Computed properties of Fe2Pt2Pd5 (C2/m)

The starting structure is a calculated one from the Alexandria database (agm005567947).

Method
Structure relaxed by PBEsol in the program VASP. Also run on that structure: r2SCAN (VASP) and OFR2 (VASP).

Computing times, on virtual CPUs of a shared Intel Xeon server
Method | k-points | One run
PBEsol (VASP) | 10×10×5 | 2.7 min on 12 CPUs
r2SCAN (VASP) | 10×10×5 | 5.3 min on 12 CPUs
OFR2 (VASP) | 10×10×5 | 2.7 min on 12 CPUs
One run is the wall time to compute the 9-atom cell from scratch, at fixed geometry with those k-points, plus any analysis of its bands, orbitals and charges, which differs between methods.

OFR2 is an orbital-free form of r2SCAN, made for metals, which takes the density's Laplacian in place of the kinetic energy density. The density of states is a broadened average over interpolated bands, and can be 20% or more from the value at the Fermi level itself. The spins were started parallel.

Structure
The crystal is monoclinic (C2/m). Its primitive cell in POSCAR format:
Fe2Pt2Pd5
1.0
4.3144 -1.8915 -0.0036
4.3144 1.8915 -0.0036
-2.5236 0 7.7888
Fe Pd Pt
2 5 2
Direct
0.001 0.001 0.6693
0.999 0.999 0.3307
0 0 0
0.3363 0.3363 0.1166
0.6637 0.6637 0.8834
0.3382 0.3382 0.4456
0.6618 0.6618 0.5544
0.3353 0.3353 0.7733
0.6647 0.6647 0.2267

Properties
Property | Method and value
Formation energy (eV/atom) | PBEsol gives −0.099
Spin moment per atom (μB) | PBEsol gives 0.91, r2SCAN gives 0.99, OFR2 gives 0.93
Volume per atom (Å³) | PBEsol gives 14.12
Density of states within 0.4 eV of E_F (states/eV per atom) | PBEsol gives 0.97, r2SCAN gives 0.74, OFR2 gives 0.89

It has no band gap in PBEsol, and the states at the Fermi level are mainly Pd d, Fe d and Pt d.